Relaxed structures from a DFT study of interstitial Cl in Dy2O3 (Ia-3)

They can include metastable forms and reference structures, such as a clean host or a free molecule. Learned potentials proposed many of the starting structures, and made any amorphous part.

A periodic cell (ClDy32O48, atomic moments summing to 0.8 μB), relaxed in r2SCAN:
81
Lattice="0 0 -10.5989 0 10.5989 0 10.5989 0 0" pbc="T T T"
Dy 2.653 8.314 -10.588
Dy 0.108 0.093 -10.55
O 4.211 1.737 -10.276
O 6.776 3.936 -9.576
O 1.48 6.692 -9.611
O 9.129 9.271 -9.589
O 0.907 3.997 -9.257
O 6.346 6.833 -9.255
O 9.533 1.524 -9.225
O 3.897 4.315 -9.172
O 6.674 1.046 -9.089
Cl 2.135 1.539 -9.087
O 9.181 6.367 -9.147
O 4.238 9.197 -9.146
O 1.368 9.408 -9.024
Dy 5.272 2.66 -8.357
Dy 10.553 7.928 -8.29
Dy 8.316 0.012 -7.959
Dy 2.273 5.322 -8.003
Dy 7.616 5.288 -7.989
Dy 0.039 2.643 -7.629
Dy 5.352 7.923 -7.591
Dy 2.886 10.269 -7.623
O 4.23 1.373 -6.789
O 9.236 4.26 -6.838
O 3.93 6.337 -6.823
O 6.709 9.54 -6.811
O 6.321 3.778 -6.728
O 1.048 6.798 -6.691
O 9.55 9.106 -6.659
O 1.349 0.916 -6.604
O 9.107 1.394 -6.359
O 1.509 3.903 -6.381
O 6.818 6.65 -6.368
O 3.938 9.107 -6.157
Dy 5.387 0.018 -5.31
Dy 2.653 2.28 -5.323
Dy 7.954 3.008 -5.346
Dy 0.004 5.292 -5.325
Dy 5.297 5.274 -5.347
Dy 2.644 7.552 -5.278
Dy 7.969 8.275 -5.303
Dy 10.545 0.018 -5.232
O 6.844 1.391 -4.258
O 3.816 3.921 -4.306
O 9.134 6.67 -4.284
O 1.511 9.231 -4.265
O 9.538 3.816 -3.98
O 4.285 6.779 -3.955
O 1.048 1.525 -3.938
O 6.378 9.12 -3.942
O 3.969 1.057 -3.85
O 6.672 4.26 -3.847
O 1.372 6.354 -3.834
O 9.222 9.518 -3.768
Dy 5.32 2.656 -3
Dy 0.024 7.967 -2.986
Dy 2.349 0.042 -2.661
Dy 3.026 5.349 -2.728
Dy 8.279 5.318 -2.693
Dy 7.65 0.011 -2.647
Dy 10.582 2.672 -2.354
Dy 5.311 7.96 -2.354
O 1.32 4.372 -1.614
O 9.267 1.046 -1.473
O 4.303 3.935 -1.486
O 6.676 6.371 -1.53
O 3.966 9.553 -1.493
O 6.388 1.485 -1.391
O 9.518 6.849 -1.422
O 1.08 9.161 -1.36
O 1.514 1.49 -1.207
O 9.067 3.949 -1.091
O 3.803 6.706 -1.067
O 6.828 9.22 -1.1
Dy 2.613 3.261 -0.205
Dy 7.961 2.322 -0.008
Dy 5.321 5.345 -0.036
Dy 10.549 5.364 -0.045
Dy 7.971 7.642 -0.034
Dy 5.403 10.505 -0.009

A periodic cell (ClDy32O48, atomic moments summing to 0.9 μB), relaxed in r2SCAN:
81
Lattice="0 0 -10.5989 0 10.5989 0 10.5989 0 0" pbc="T T T"
Dy 5.321 0.04 -10.58
O 3.83 1.413 -9.559
O 6.809 3.932 -9.578
O 1.511 6.672 -9.598
O 9.12 9.227 -9.589
O 9.572 1.484 -9.261
O 1.054 3.794 -9.273
O 6.369 6.789 -9.26
O 4.303 9.107 -9.261
O 6.705 1.089 -9.091
O 3.94 4.258 -9.13
O 9.25 6.337 -9.136
O 1.38 9.56 -9.147
Dy 5.314 2.649 -8.31
Dy 0.007 7.961 -8.344
Dy 2.982 0.018 -8
Dy 2.3 5.276 -8.012
Dy 7.637 5.301 -7.987
Dy 8.292 10.594 -7.979
Dy 5.291 7.95 -7.652
Dy 0.004 2.646 -7.65
O 1.379 1.074 -6.827
O 9.236 4.248 -6.821
O 3.912 6.316 -6.831
O 0.973 6.737 -6.762
O 6.662 9.548 -6.803
O 4.283 1.484 -6.672
O 6.379 3.788 -6.712
O 9.559 9.114 -6.73
O 3.745 9.186 -6.564
O 9.076 1.389 -6.413
O 1.507 3.923 -6.387
O 6.806 6.654 -6.388
Dy 2.537 7.57 -5.481
Dy 5.344 5.245 -5.4
Dy 10.568 0.021 -5.34
Dy 2.653 2.315 -5.324
Dy 7.963 2.975 -5.331
Dy 0.005 5.261 -5.327
Dy 7.988 8.266 -5.327
Dy 5.322 10.59 -5.342
O 1.302 9.192 -4.42
O 6.786 1.352 -4.294
O 3.813 3.966 -4.281
O 9.136 6.651 -4.287
O 9.561 3.783 -3.955
O 1.046 1.503 -3.948
O 1.425 6.343 -3.882
O 4.39 6.66 -3.937
Cl 3.895 8.97 -3.86
O 6.567 9.034 -3.872
O 3.907 1.147 -3.799
O 6.694 4.252 -3.85
O 9.25 9.584 -3.826
Dy 0.008 7.963 -3.059
Dy 5.321 2.664 -3.004
Dy 2.259 0.025 -2.659
Dy 7.643 0.002 -2.677
Dy 3 5.304 -2.652
Dy 8.315 5.294 -2.683
Dy 0.009 2.656 -2.327
Dy 5.447 7.967 -2.16
O 9.253 1.057 -1.518
O 1.392 4.267 -1.533
O 6.73 6.308 -1.482
O 6.377 1.523 -1.394
O 4.264 3.821 -1.395
O 9.576 6.79 -1.405
O 1.056 9.116 -1.434
O 3.896 9.71 -1.308
O 1.492 1.39 -1.054
O 9.125 3.93 -1.072
O 3.855 6.708 -1.076
O 6.841 9.243 -1.007
Dy 0.002 0.001 -0.033
Dy 7.97 2.317 -0.022
Dy 2.67 2.987 -0.031
Dy 0.025 5.31 -0.043
Dy 5.318 5.289 -0.007
Dy 8.002 7.59 -0.004
Dy 2.685 8.333 -0.023

A periodic cell (ClDy32O48, atomic moments summing to 0.9 μB), relaxed in r2SCAN:
81
Lattice="0 0 -10.5989 0 10.5989 0 10.5989 0 0" pbc="T T T"
Dy 0.015 0.005 -10.59
Dy 7.955 2.302 -10.591
Dy 2.641 3.005 -10.592
Dy 10.596 5.298 -10.585
Dy 7.949 7.599 -10.591
O 3.799 1.384 -9.573
O 6.781 3.908 -9.553
O 1.499 6.671 -9.552
O 9.124 9.207 -9.587
O 6.678 0.999 -9.215
O 9.551 1.479 -9.19
O 1.041 3.809 -9.223
O 6.341 6.777 -9.239
O 4.237 9.103 -9.241
O 3.907 4.289 -9.117
O 9.231 6.348 -9.104
O 1.365 9.546 -9.108
Dy 5.259 2.693 -8.302
Dy 0.009 7.938 -8.299
Dy 2.969 0.018 -7.966
Dy 8.36 10.531 -7.97
Dy 2.301 5.301 -7.941
Dy 7.583 5.319 -7.939
Dy 0.007 2.655 -7.579
Dy 5.279 7.906 -7.644
O 6.699 9.322 -6.88
O 1.36 1.035 -6.799
O 9.216 4.294 -6.78
O 3.893 6.342 -6.772
O 4.076 1.528 -6.697
O 6.25 3.988 -6.708
O 1.033 6.805 -6.671
O 9.58 9.112 -6.674
Cl 6.745 1.349 -6.587
O 3.771 9.218 -6.359
O 1.483 3.943 -6.336
O 6.797 6.65 -6.308
O 9.293 1.448 -6.217
Dy 2.617 2.339 -5.287
Dy 7.995 3.14 -5.251
Dy 0.009 5.329 -5.291
Dy 5.28 5.34 -5.287
Dy 2.63 7.601 -5.292
Dy 7.94 8.278 -5.321
Dy 5.168 10.486 -5.259
Dy 0.035 10.595 -5.278
O 3.79 3.937 -4.226
O 9.109 6.676 -4.242
O 1.53 9.223 -4.22
O 6.898 1.447 -4.062
O 1.06 1.492 -3.893
O 9.597 3.852 -3.888
O 4.225 6.84 -3.907
O 6.34 9.123 -3.93
O 3.949 1.043 -3.794
O 6.676 4.291 -3.79
O 1.369 6.349 -3.795
O 9.238 9.544 -3.796
Dy 5.287 2.679 -2.969
Dy 0.003 7.954 -2.98
Dy 2.305 0.006 -2.628
Dy 2.982 5.312 -2.639
Dy 8.304 5.322 -2.625
Dy 7.655 10.556 -2.597
Dy 0.007 2.654 -2.294
Dy 5.299 7.942 -2.297
O 9.241 1.046 -1.471
O 1.37 4.264 -1.49
O 6.674 6.344 -1.491
O 3.92 9.539 -1.512
O 6.349 1.495 -1.377
O 4.247 3.809 -1.363
O 9.56 6.802 -1.363
O 1.044 9.113 -1.364
O 1.499 1.379 -1.026
O 9.107 3.931 -1.03
O 3.81 6.671 -1.035
O 6.785 9.21 -1.03
Dy 5.303 5.293 -0.006
Dy 2.645 8.286 -0.001
Dy 5.273 10.59 -0.015

A periodic cell (ClDy32O48, charge -1), relaxed in r2SCAN:
81
Lattice="0 0 -10.5989 0 10.5989 0 10.5989 0 0" pbc="T T T"
Dy 7.983 2.422 -10.589
Dy 7.883 7.731 -10.59
Dy 2.679 8.361 -10.594
Dy 2.619 2.882 -10.543
Dy 0.175 0.246 -10.392
O 4.028 1.472 -9.679
O 6.773 4.015 -9.561
O 1.53 6.713 -9.593
O 9.114 9.308 -9.53
Cl 0.459 4.056 -9.25
O 9.213 6.462 -9.237
O 6.306 6.863 -9.23
O 4.276 9.207 -9.239
O 6.686 1.102 -9.103
O 9.388 1.547 -9.135
O 1.471 1.561 -9.088
O 3.832 4.287 -9.095
O 1.4 9.445 -9.064
Dy 5.32 2.707 -8.315
Dy 10.577 7.99 -8.293
Dy 2.901 0.199 -8.077
Dy 8.25 0.019 -7.954
Dy 7.661 5.355 -7.985
Dy 2.349 5.431 -7.895
Dy 5.267 8.045 -7.613
Dy 0.079 2.35 -7.476
O 9.216 4.281 -6.778
O 3.924 6.415 -6.792
O 6.644 9.594 -6.793
O 4.254 1.577 -6.698
O 6.357 3.881 -6.697
O 1.05 6.835 -6.657
O 9.534 9.111 -6.648
O 1.444 0.894 -6.525
O 1.526 3.917 -6.4
O 6.793 6.721 -6.372
O 9.091 1.339 -6.277
O 3.805 9.269 -6.317
Dy 5.274 0.05 -5.324
Dy 2.663 2.326 -5.266
Dy 7.948 3.041 -5.329
Dy 5.304 5.344 -5.328
Dy 10.591 5.305 -5.328
Dy 2.654 7.682 -5.291
Dy 7.921 8.329 -5.303
Dy 10.575 10.59 -5.213
O 6.795 1.426 -4.258
O 3.817 3.978 -4.264
O 9.11 6.709 -4.315
O 1.492 9.253 -4.229
O 1.007 1.559 -3.914
O 9.528 3.858 -3.946
O 4.26 6.845 -3.945
O 6.337 9.175 -3.934
O 3.935 1.094 -3.798
O 6.652 4.303 -3.841
O 1.357 6.375 -3.77
O 9.194 9.577 -3.772
Dy 5.306 2.694 -2.984
Dy 10.597 8.044 -3.029
Dy 2.312 0.034 -2.653
Dy 8.212 5.383 -2.715
Dy 7.643 0.09 -2.635
Dy 3.017 5.327 -2.649
Dy 10.593 2.739 -2.315
Dy 5.29 8.017 -2.334
O 1.377 4.345 -1.494
O 6.61 6.394 -1.502
O 9.365 7.035 -1.514
O 3.945 9.614 -1.508
O 9.264 1.168 -1.442
O 6.401 1.58 -1.38
O 4.268 3.837 -1.375
O 1.063 9.136 -1.349
O 1.533 1.447 -1.203
O 9.099 4.123 -1.108
O 3.788 6.726 -1.064
O 6.804 9.298 -1.102
Dy 0.006 5.741 -0.371
Dy 5.364 0.06 -0.017
Dy 5.253 5.346 -0.003

A periodic cell (ClDy32O48, charge +1), relaxed in HSE06:
81
Lattice="0 0 -10.5989 0 10.5989 0 10.5989 0 0" pbc="T T T"
Dy 7.9 2.303 -10.564
Dy 2.706 3.013 -10.569
Dy 0.012 5.386 -10.561
Dy 7.94 7.629 -10.59
Dy 2.676 8.287 -10.594
Dy 0.009 10.543 -10.569
O 3.82 1.374 -9.559
O 1.509 6.698 -9.554
O 9.113 9.222 -9.56
O 6.793 3.94 -9.55
O 9.569 1.504 -9.263
O 1.042 3.816 -9.264
O 6.347 6.803 -9.231
O 4.272 9.104 -9.234
O 6.669 1.048 -9.105
O 3.943 4.265 -9.106
O 9.229 6.367 -9.082
O 1.388 9.551 -9.091
Dy 5.307 2.66 -8.314
Dy 0.011 7.958 -8.301
Dy 2.345 5.325 -7.969
Dy 7.61 5.316 -7.955
Dy 3.01 10.595 -7.962
Dy 8.269 10.588 -7.971
Dy 0.01 2.658 -7.645
Dy 5.309 7.954 -7.612
O 1.389 1.073 -6.838
O 9.23 4.242 -6.814
O 3.944 6.358 -6.8
O 6.675 9.551 -6.8
O 4.318 1.484 -6.696
O 6.313 3.818 -6.686
O 1.065 6.844 -6.685
O 9.546 9.064 -6.694
O 9.068 1.331 -6.414
O 1.553 3.981 -6.415
O 6.81 6.674 -6.343
O 3.809 9.236 -6.345
Dy 2.781 2.348 -5.407
Dy 7.862 2.972 -5.381
Dy 0.011 5.397 -5.39
Dy 0.011 10.498 -5.411
Dy 5.309 5.327 -5.289
Dy 2.678 7.616 -5.297
Dy 7.942 8.292 -5.299
Dy 5.314 10.582 -5.287
O 6.806 1.375 -4.259
Cl 0.042 2.627 -4.295
O 3.816 3.94 -4.26
O 9.109 6.705 -4.25
O 1.511 9.203 -4.251
O 1.269 1.322 -4.072
O 9.391 3.958 -4.002
O 4.26 6.808 -3.92
O 6.364 9.101 -3.921
O 3.959 1.051 -3.813
O 6.665 4.265 -3.81
O 1.362 6.325 -3.824
O 9.261 9.591 -3.831
Dy 5.31 2.656 -2.986
Dy 0.01 7.958 -2.998
Dy 7.629 0.009 -2.659
Dy 2.991 5.306 -2.657
Dy 8.252 5.367 -2.635
Dy 2.368 10.549 -2.635
Dy 5.309 7.956 -2.312
Dy 10.584 2.684 -1.858
O 6.664 6.364 -1.494
O 3.952 9.551 -1.497
O 9.216 1.023 -1.434
O 6.348 1.498 -1.374
O 4.265 3.815 -1.375
O 1.393 4.308 -1.432
O 9.541 6.829 -1.367
O 1.075 9.094 -1.371
O 6.811 9.239 -1.051
O 1.523 1.361 -1.013
O 9.072 3.979 -0.978
O 3.807 6.675 -1.05
Dy 5.304 5.315 -0.004
Dy 5.312 10.597 -0.007

A periodic cell (ClDy32O48, net moment 1 μB), relaxed in HSE06:
81
Lattice="0 0 -10.5989 0 10.5989 0 10.5989 0 0" pbc="T T T"
Dy 0.095 0.042 -10.587
Dy 5.426 10.57 -10.586
Dy 8.049 2.417 -10.537
O 3.927 1.339 -9.611
O 6.71 3.956 -9.622
O 1.548 6.574 -9.553
O 9.184 9.247 -9.58
Cl 1.358 3.229 -9.268
O 9.617 1.447 -9.159
O 3.968 4.274 -9.222
O 6.433 6.841 -9.241
O 4.303 9.093 -9.237
O 6.748 1.073 -9.092
O 9.378 3.83 -9.121
O 9.283 6.399 -9.108
O 1.438 9.532 -9.109
Dy 5.331 2.677 -8.33
Dy 0.068 7.946 -8.299
Dy 3.019 0.037 -7.972
Dy 7.685 5.243 -8.008
Dy 8.336 10.573 -7.962
Dy 2.446 5.341 -7.921
Dy 5.375 7.972 -7.628
Dy 10.391 2.663 -7.382
O 1.37 1.03 -6.785
O 4.001 6.365 -6.829
O 6.713 9.563 -6.809
O 4.27 1.525 -6.701
O 6.372 3.801 -6.695
O 1.14 6.816 -6.682
O 9.601 9.08 -6.678
O 9.182 4.375 -6.58
O 1.487 3.954 -6.388
O 6.862 6.678 -6.37
O 3.845 9.26 -6.368
O 9.052 1.334 -6.269
Dy 5.35 0.027 -5.333
Dy 2.665 2.323 -5.337
Dy 5.368 5.327 -5.332
Dy 0.062 5.353 -5.268
Dy 2.711 7.648 -5.315
Dy 7.991 8.296 -5.303
Dy 0.045 10.572 -5.295
Dy 7.959 3.04 -5.247
O 6.844 1.38 -4.257
O 3.837 3.955 -4.32
O 1.534 9.217 -4.271
O 9.161 6.715 -4.237
O 1.09 1.486 -3.959
O 4.328 6.839 -3.971
O 9.644 3.809 -3.938
O 6.393 9.147 -3.948
O 3.97 1.07 -3.827
O 6.721 4.297 -3.835
O 1.436 6.397 -3.791
O 9.274 9.561 -3.78
Dy 5.39 2.658 -3.073
Dy 0.049 7.968 -2.969
Dy 8.335 5.327 -2.68
Dy 3.058 5.353 -2.697
Dy 2.384 10.565 -2.696
Dy 7.68 0.048 -2.638
Dy 0.081 2.654 -2.336
Dy 5.366 7.989 -2.339
O 9.3 1.076 -1.46
O 4.491 3.949 -1.535
O 1.512 4.213 -1.492
O 6.746 6.41 -1.53
O 3.997 9.572 -1.494
O 6.358 1.533 -1.372
O 9.637 6.764 -1.354
O 1.102 9.108 -1.364
O 9.147 3.927 -1.207
O 1.631 1.342 -1.133
O 3.843 6.721 -1.098
O 6.894 9.246 -1.074
Dy 3.083 2.833 -0.376
Dy 10.554 5.241 -0.016
Dy 5.353 5.395 -0.019
Dy 8.03 7.634 -0.018
Dy 2.701 8.281 -0.01

A periodic cell (ClDy32O48, charge -1), relaxed in HSE06:
81
Lattice="0 0 -10.5989 0 10.5989 0 10.5989 0 0" pbc="T T T"
O 3.806 1.381 -9.646
O 6.803 3.836 -9.592
O 1.463 6.647 -9.602
O 9.114 9.228 -9.567
Cl 6.64 0.44 -9.353
O 4.196 9.101 -9.425
O 1.033 3.815 -9.279
O 6.335 6.774 -9.318
O 9.5 1.526 -9.217
O 9.201 6.361 -9.174
O 1.357 9.525 -9.152
O 3.931 4.259 -9.133
Dy 10.571 7.944 -8.337
Dy 5.357 2.609 -8.201
Dy 2.319 5.303 -7.993
Dy 7.582 5.319 -8.011
Dy 2.99 10.594 -8.041
Dy 8.425 0.079 -7.667
Dy 5.312 7.987 -7.729
Dy 0.034 2.664 -7.626
O 1.383 1.003 -6.862
O 6.815 1.47 -6.871
O 9.205 4.26 -6.881
O 3.922 6.405 -6.888
O 6.768 9.386 -6.855
O 6.216 4.024 -6.774
O 4.094 1.535 -6.749
O 1.044 6.797 -6.723
O 9.624 9.086 -6.636
O 3.857 9.267 -6.461
O 1.506 3.937 -6.391
O 6.799 6.686 -6.404
O 9.374 1.443 -6.191
Dy 5.502 0.17 -5.542
Dy 7.824 2.913 -5.498
Dy 10.576 5.276 -5.351
Dy 5.282 5.365 -5.364
Dy 2.666 7.644 -5.389
Dy 2.648 2.311 -5.335
Dy 7.944 8.252 -5.318
Dy 0.086 10.572 -5.289
O 3.79 3.946 -4.318
O 9.102 6.644 -4.293
O 1.529 9.193 -4.275
O 6.841 1.402 -4.142
O 1.072 1.497 -3.954
O 9.567 3.794 -3.979
O 4.198 6.805 -3.998
O 6.361 9.117 -4.01
O 6.658 4.282 -3.906
O 1.364 6.335 -3.871
O 3.957 1.054 -3.835
O 9.249 9.535 -3.809
Dy 5.306 2.682 -3.065
Dy 10.595 7.919 -3.028
Dy 2.965 5.288 -2.717
Dy 8.285 5.268 -2.739
Dy 2.27 10.598 -2.742
Dy 7.607 10.578 -2.687
Dy 0.001 2.653 -2.383
Dy 5.311 7.883 -2.429
O 3.788 9.364 -1.735
O 6.669 6.308 -1.564
O 9.243 1.045 -1.535
O 1.346 4.261 -1.549
O 6.306 1.536 -1.41
O 4.233 3.783 -1.428
O 9.522 6.8 -1.417
O 0.981 9.109 -1.407
O 6.662 9.22 -1.154
O 1.532 1.357 -1.075
O 9.096 3.92 -1.11
O 3.795 6.609 -1.094
Dy 4.93 0.018 -0.443
Dy 7.995 2.337 -0.116
Dy 5.299 5.252 -0.05
Dy 7.911 7.67 -0.05
Dy 2.585 8.212 -0.084
Dy 2.646 3.019 -0.028
Dy 10.562 5.303 -0.042
Dy 10.575 10.596 0

A periodic cell (ClDy32O48, charge +1), relaxed in DD-RSH-CAM:
81
Lattice="0 0 -10.5989 0 10.5989 0 10.5989 0 0" pbc="T T T"
Dy 7.899 2.301 -10.56
Dy 2.707 3.014 -10.568
Dy 0.014 5.386 -10.558
Dy 7.941 7.627 -10.594
Dy 0.004 10.544 -10.567
O 3.824 1.377 -9.557
O 1.508 6.701 -9.552
O 9.114 9.219 -9.557
O 6.788 3.938 -9.548
O 9.567 1.504 -9.258
O 1.045 3.817 -9.259
O 6.35 6.802 -9.231
O 4.27 9.106 -9.236
O 6.668 1.048 -9.107
O 3.945 4.264 -9.107
O 9.229 6.369 -9.084
O 1.388 9.55 -9.093
Dy 5.309 2.658 -8.309
Dy 0.011 7.958 -8.299
Dy 2.346 5.327 -7.971
Dy 7.61 5.314 -7.957
Dy 3.011 10.596 -7.965
Dy 8.269 10.587 -7.973
Dy 0.01 2.657 -7.641
Dy 5.308 7.955 -7.615
O 1.391 1.071 -6.833
O 9.23 4.244 -6.808
O 3.945 6.359 -6.799
O 6.675 9.549 -6.801
O 4.311 1.485 -6.696
O 6.319 3.818 -6.686
O 1.067 6.84 -6.686
O 9.543 9.066 -6.695
O 9.069 1.333 -6.417
O 1.554 3.977 -6.419
O 6.808 6.675 -6.348
O 3.809 9.235 -6.349
Dy 2.775 2.348 -5.404
Dy 7.868 2.97 -5.377
Dy 0.018 5.39 -5.385
Dy 0.006 10.503 -5.411
Dy 5.31 5.326 -5.292
Dy 2.678 7.615 -5.3
Dy 7.941 8.293 -5.302
Dy 5.314 10.583 -5.293
O 6.801 1.373 -4.259
Cl 0.046 2.623 -4.276
O 3.82 3.94 -4.262
O 9.111 6.7 -4.253
O 1.51 9.209 -4.254
O 1.246 1.338 -4.075
O 9.411 3.942 -4.003
O 4.26 6.806 -3.922
O 6.363 9.104 -3.922
O 3.952 1.053 -3.818
O 6.673 4.262 -3.813
O 1.367 6.332 -3.825
O 9.257 9.584 -3.833
Dy 5.31 2.656 -2.99
Dy 0.011 7.958 -2.999
Dy 7.628 0.009 -2.657
Dy 2.993 5.306 -2.656
Dy 8.258 5.361 -2.637
Dy 2.36 10.557 -2.639
Dy 5.309 7.957 -2.313
Dy 10.583 2.685 -1.845
O 6.669 6.364 -1.497
O 3.947 9.552 -1.5
O 9.211 1.023 -1.428
O 6.348 1.499 -1.375
O 4.266 3.815 -1.375
O 1.398 4.311 -1.425
O 9.545 6.825 -1.369
O 1.072 9.099 -1.372
O 3.81 6.678 -1.051
O 6.807 9.237 -1.052
O 1.524 1.36 -1.009
O 9.069 3.981 -0.973
Dy 5.307 5.316 -0.008
Dy 2.675 8.289 0
Dy 5.31 10.597 -0.011

A periodic cell (ClDy32O48, net moment 1 μB), relaxed in DD-RSH-CAM:
81
Lattice="0 0 -10.5989 0 10.5989 0 10.5989 0 0" pbc="T T T"
Dy 0.094 0.042 -10.584
Dy 5.428 10.573 -10.587
Dy 8.056 2.415 -10.529
O 3.933 1.341 -9.61
O 6.715 3.957 -9.608
O 1.55 6.581 -9.551
O 9.187 9.241 -9.579
Cl 1.341 3.229 -9.282
O 9.61 1.419 -9.154
O 3.972 4.267 -9.226
O 6.429 6.841 -9.241
O 4.306 9.1 -9.234
O 6.749 1.073 -9.089
O 9.395 3.865 -9.132
O 9.278 6.413 -9.112
O 1.442 9.531 -9.112
Dy 5.334 2.675 -8.325
Dy 0.068 7.947 -8.297
Dy 3.018 0.039 -7.974
Dy 7.682 5.257 -8.001
Dy 8.334 10.564 -7.964
Dy 2.443 5.335 -7.923
Dy 5.372 7.971 -7.626
Dy 10.395 2.653 -7.398
O 1.37 1.033 -6.781
O 3.996 6.364 -6.827
O 6.71 9.557 -6.801
O 4.271 1.52 -6.699
O 6.373 3.805 -6.695
O 1.143 6.81 -6.683
O 9.6 9.079 -6.677
O 9.18 4.361 -6.587
O 1.485 3.95 -6.39
O 6.858 6.679 -6.371
O 3.846 9.259 -6.37
O 9.054 1.334 -6.273
Dy 5.35 0.024 -5.327
Dy 2.666 2.324 -5.334
Dy 0.056 5.349 -5.274
Dy 5.366 5.327 -5.331
Dy 2.71 7.646 -5.315
Dy 7.991 8.294 -5.3
Dy 0.044 10.571 -5.296
Dy 7.956 3.038 -5.249
O 6.841 1.38 -4.252
O 3.841 3.956 -4.315
O 1.53 9.215 -4.271
O 9.163 6.712 -4.24
O 1.09 1.481 -3.958
O 4.325 6.837 -3.969
O 9.638 3.809 -3.939
O 6.397 9.15 -3.944
O 3.969 1.074 -3.826
O 6.72 4.293 -3.839
O 1.435 6.396 -3.797
O 9.273 9.561 -3.785
Dy 5.393 2.659 -3.069
Dy 0.046 7.966 -2.97
Dy 8.331 5.326 -2.685
Dy 3.057 5.356 -2.695
Dy 2.383 10.562 -2.696
Dy 7.681 0.047 -2.633
Dy 0.082 2.656 -2.334
Dy 5.369 7.989 -2.339
O 9.303 1.079 -1.457
O 4.485 3.947 -1.533
O 1.512 4.218 -1.497
O 6.746 6.408 -1.526
O 3.999 9.573 -1.493
O 6.369 1.539 -1.367
O 9.629 6.765 -1.36
O 1.108 9.105 -1.37
O 9.151 3.93 -1.209
O 1.63 1.342 -1.139
O 3.852 6.722 -1.097
O 6.887 9.246 -1.074
Dy 3.076 2.835 -0.37
Dy 10.561 5.257 -0.023
Dy 5.359 5.389 -0.02
Dy 8.027 7.638 -0.017
Dy 2.704 8.284 -0.011

A periodic cell (ClDy32O48, charge -1), relaxed in DD-RSH-CAM:
81
Lattice="0 0 -10.5989 0 10.5989 0 10.5989 0 0" pbc="T T T"
O 3.808 1.381 -9.646
O 6.801 3.836 -9.59
O 1.46 6.648 -9.601
O 9.119 9.226 -9.564
Cl 6.64 0.437 -9.351
O 4.191 9.103 -9.425
O 1.036 3.818 -9.278
O 6.338 6.772 -9.317
O 9.499 1.524 -9.217
O 9.2 6.364 -9.177
O 1.357 9.524 -9.156
O 3.929 4.256 -9.136
Dy 10.573 7.944 -8.336
Dy 5.357 2.61 -8.197
Dy 2.321 5.304 -7.993
Dy 7.585 5.319 -8.011
Dy 2.988 10.595 -8.041
Dy 8.424 0.078 -7.666
Dy 5.314 7.99 -7.731
Dy 0.034 2.665 -7.628
O 1.384 1.007 -6.86
O 6.815 1.468 -6.87
O 9.205 4.258 -6.879
O 3.922 6.408 -6.886
O 6.221 4.024 -6.774
O 6.769 9.385 -6.849
O 4.092 1.532 -6.748
O 1.047 6.795 -6.724
O 9.623 9.088 -6.635
O 3.858 9.266 -6.464
O 1.504 3.936 -6.394
O 6.797 6.688 -6.408
O 9.375 1.442 -6.197
Dy 5.5 0.168 -5.54
Dy 7.826 2.91 -5.497
Dy 10.577 5.276 -5.351
Dy 5.282 5.364 -5.365
Dy 2.667 7.645 -5.388
Dy 2.648 2.312 -5.336
Dy 7.944 8.249 -5.318
Dy 0.086 10.573 -5.289
O 3.794 3.945 -4.317
O 9.105 6.644 -4.29
O 1.525 9.193 -4.273
O 6.838 1.402 -4.142
O 1.075 1.494 -3.953
O 9.566 3.798 -3.977
O 4.198 6.801 -3.998
O 6.364 9.117 -4.008
O 6.659 4.279 -3.907
O 1.365 6.339 -3.872
O 3.956 1.057 -3.836
O 9.247 9.533 -3.813
Dy 5.306 2.682 -3.064
Dy 10.594 7.92 -3.028
Dy 2.965 5.287 -2.718
Dy 8.283 5.269 -2.738
Dy 2.271 10.596 -2.742
Dy 7.607 10.579 -2.687
Dy 0.003 2.653 -2.385
Dy 5.309 7.883 -2.431
O 3.787 9.363 -1.731
O 6.67 6.312 -1.561
O 9.242 1.049 -1.533
O 1.348 4.259 -1.547
O 6.308 1.532 -1.411
O 4.231 3.787 -1.429
O 9.52 6.798 -1.418
O 0.984 9.111 -1.409
O 6.658 9.22 -1.158
O 1.53 1.357 -1.078
O 9.098 3.918 -1.113
O 3.796 6.611 -1.097
Dy 4.929 0.017 -0.442
Dy 7.995 2.338 -0.116
Dy 2.584 8.211 -0.084
Dy 2.646 3.018 -0.029
Dy 5.298 5.253 -0.05
Dy 10.562 5.303 -0.043
Dy 7.91 7.673 -0.05
Dy 10.574 10.595 -0.002
